Orthorhombic La3YCo4 from first principles

La3YCo4 was modelled from LaCo (P63/mmc) by replacing 25% of the La by Y in an ordered pattern.

How was it computed?
The DFT code relaxed the cell in r2SCAN, with the DFT code's soft PAW datasets, plane waves to 500 eV, Gaussian smearing of 0.1 eV. A copy was also relaxed with PBEsol and the machine-learned potential MACE-MPA-0.

Computing times, on virtual CPUs of a shared AMD EPYC server
Method | k-points | One run
r2SCAN | 9×9×9 | 4.1 min on 4 CPUs
PBEsol | 9×9×9 | 2.7 min on 2 CPUs
MACE-MPA-0 | n/a | under 1 s on 1 CPU
PBEsol+DMFT (w2dynamics) | 8×8×8 | not given
One run is the wall time to compute the 8-atom cell from scratch, at fixed geometry with those k-points, plus any analysis of its bands, orbitals and charges, which differs between methods. DMFT's k-points and times are for primitive cells, which can have fewer atoms, and one run covers its bands and all the iterations of its loop.

r2SCAN tends to overstate a metal's moments. Bulk La3YCo4 was computed with parallel spins. At its relaxed geometry under PBEsol, one antiparallel start ends within 15 meV per magnetic atom, so the true order is left open. That test may not hold for r2SCAN, which finds much larger moments.

Where are the atoms?
The crystal is orthorhombic (Imm2). Its primitive cell in POSCAR format:
La3YCo4
1.0
4.7817 0 0
-2.3908 4.1159 4.6029
-2.3908 -4.1159 4.6029
Co Y La
4 1 3
Direct
0.0002 0.0078 0.9927
0.5 0.493 0.5069
0.2498 0.2573 0.2422
0.75 0.7431 0.757
0.125 0.4665 0.7835
0.625 0.9484 0.3016
0.8633 0.5303 0.1963
0.3867 0.0537 0.7197

What is known of its stability?
At 0 K, r2SCAN finds no imaginary vibration at the zone centre. Its r2SCAN energy of mixing from LaCo and YCo in the P63/mmc structure is +4 meV/atom.

What does the calculation predict?
Formation energy (eV/atom): r2SCAN gives −0.065, PBEsol gives −0.086, MACE-MPA-0 gives −0.109
Spin moment per atom (μB): r2SCAN gives 0.28, PBEsol gives 0.25
Volume per atom (Å³): r2SCAN gives 22.65, PBEsol gives 21.08, MACE-MPA-0 gives 21.89
Bulk modulus (GPa): PBEsol gives 79, MACE-MPA-0 gives 70

It has no band gap in r2SCAN, and the states at the Fermi level are mainly La d and Co d. Dynamical mean-field theory (PBEsol+DMFT in w2dynamics; U = 7.3 eV and J = 0.88 eV on Co d; no 4f states) describes the paramagnet at 600 K. Such results depend on U and J. The paramagnet is a Fermi liquid. It has a mass enhancement of 1.9 and no large unscreened d moment.